Ca3YHf2As6 (C2/m)

The starting structure is a calculated one from the Alexandria database (agm004629201).

Method
r2SCAN: meta-GGA DFT (our DFT code), gave the structure
HSE06: hybrid DFT (our DFT code), at the r2SCAN geometry
PBEsol: plane-wave DFT (our DFT code), relaxed for itself
MACE-MPA-0: machine-learned potential, relaxed for itself

Computing times, on virtual CPUs of a shared AMD EPYC server
Method | k-points | One run
r2SCAN (our DFT code) | 5×5×4 | 2.2 min on 1 CPU
r2SCAN (VASP) | 5×5×4 | not given
PBEsol (our DFT code) | 5×5×4 | 70 s on 1 CPU
r2SCAN+SOC (our DFT code) | 5×5×4 | 82 s on 4 CPUs
MS0 (VASP) | 5×5×4 | not given
HSE06 (our DFT code) | 5×5×4 | 70 s on 8 CPUs
HSEsol (our DFT code) | 5×5×4 | 52 s on 8 CPUs
MACE-MPA-0 | n/a | under 1 s on 1 CPU
One run is the wall time to compute the 12-atom cell from scratch, at fixed geometry with those k-points, plus any analysis of its bands, orbitals and charges, which differs between methods.

HSE06 tends to make a metal's bands too wide and its moments too large, so a GGA is often nearer to measurement. The density of states is a broadened average over interpolated bands, and can be 20% or more from the value at the Fermi level itself.

Structure
The crystal is monoclinic, C2/m (No. 12), with a = 6.941 Å, b = 12.041 Å, c = 7.198 Å, β = 108.9°. Its sites are Ca 2a (0, 0, 0), 4g (0, 0.3372, 0); As 4i (0.228, 0, 0.726), 8j (0.250, 0.1737, 0.272); Y 2d (0, 1/2, 1/2); Hf 4h (0, 0.1675, 1/2).

Properties
Property | r2SCAN | HSE06 | PBEsol | MACE-MPA-0
Formation energy (eV/atom) | −1.405 | n/a | −1.196 | −1.177
Volume per atom (Å³) | 23.71 | n/a | 22.91 | 23.84
Bulk modulus (GPa) | n/a | n/a | 72 | 67
Density of states within 0.4 eV of E_F (states/eV per atom) | 0.27 | 0.22 | 0.29 | n/a
Shear modulus (GPa) | n/a | n/a | 41 | 39
Debye temperature from elasticity (K) | n/a | n/a | 302 | 295
Highest phonon at Γ (cm⁻¹) | n/a | n/a | 243 | 218

It has no band gap in r2SCAN, and the states at the Fermi level are mainly As p. It has none in HSE06 or HSEsol either.

Stability
At 0 K, PBEsol finds no imaginary vibration at the zone centre.